Computed properties of La4Au3Ag (Pmm2)

This crystal was built from La4Au3Zn (Pmm2) by replacing Zn by Ag.

Structure relaxed by PBEsol in our DFT code. Relaxed separately: the hybrid HSE06 (our DFT code), the hybrid HSEsol+SOC (our DFT code) and the machine-learned potential SevenNet-0.

Computing times, on virtual CPUs of a shared Intel Xeon server
Method | k-points | One run
PBEsol (our DFT code) | 10×9×4 | 2.5 min on 2 CPUs
r2SCAN (our DFT code) | 10×9×4 | 2.2 min on 2 CPUs
HSEsol+SOC (our DFT code) | 8×7×3 | 11 min on 16 CPUs
HSE06 (our DFT code) | 8×7×3 | 3.5 min on 8 CPUs
SevenNet-0 | n/a | under 1 s on 1 CPU
One run is the wall time to compute the 8-atom cell from scratch, at fixed geometry with those k-points, plus any analysis of its bands, orbitals and charges, which differs between methods.

HSE06 tends to make a metal's bands too wide and its moments too large, so a GGA is often nearer to measurement. HSEsol+SOC tends to make a metal's bands too wide and its moments too large, so a GGA is often nearer to measurement. HSEsol is HSE06's screened hybrid on PBEsol in place of PBE. The density of states is a broadened average over interpolated bands, and can be 20% or more from the value at the Fermi level itself.

The crystal is orthorhombic (Pmm2). Its primitive cell in POSCAR format:
La4Au3Ag
1.0
3.9442 0 0
0 4.7727 0
0 0 11.3853
Ag La Au
1 4 3
Direct
0.5 0.5 0.0579
0 0 0
0 0.5 0.2771
0.5 0 0.5011
0.5 0.5 0.7715
0 0 0.7222
0 0.5 0.5521
0.5 0 0.2195

Formation energy (eV/atom): PBEsol gives −0.647, HSE06 gives −0.699, SevenNet-0 gives −0.690
Volume per atom (Å³): PBEsol gives 26.79, HSE06 gives 28.18, HSEsol+SOC gives 27.08, SevenNet-0 gives 28.41
Bulk modulus (GPa): PBEsol gives 69, SevenNet-0 gives 57
Density of states at E_F (states/eV per atom): PBEsol gives 0.80, HSE06 gives 0.57, HSEsol+SOC gives 0.54
Shear modulus (GPa): PBEsol gives 12, SevenNet-0 gives 9
Debye temperature from elasticity (K): PBEsol gives 127, SevenNet-0 gives 111
Highest phonon at Γ (cm⁻¹): PBEsol gives 123, SevenNet-0 gives 101

It has no band gap in PBEsol. It has none in HSEsol+SOC or HSE06 either. VdW-DF2 in the program VASP disagrees on the volume per atom, giving 30.99 Å³.

At 0 K, PBEsol finds no imaginary vibration at the zone centre.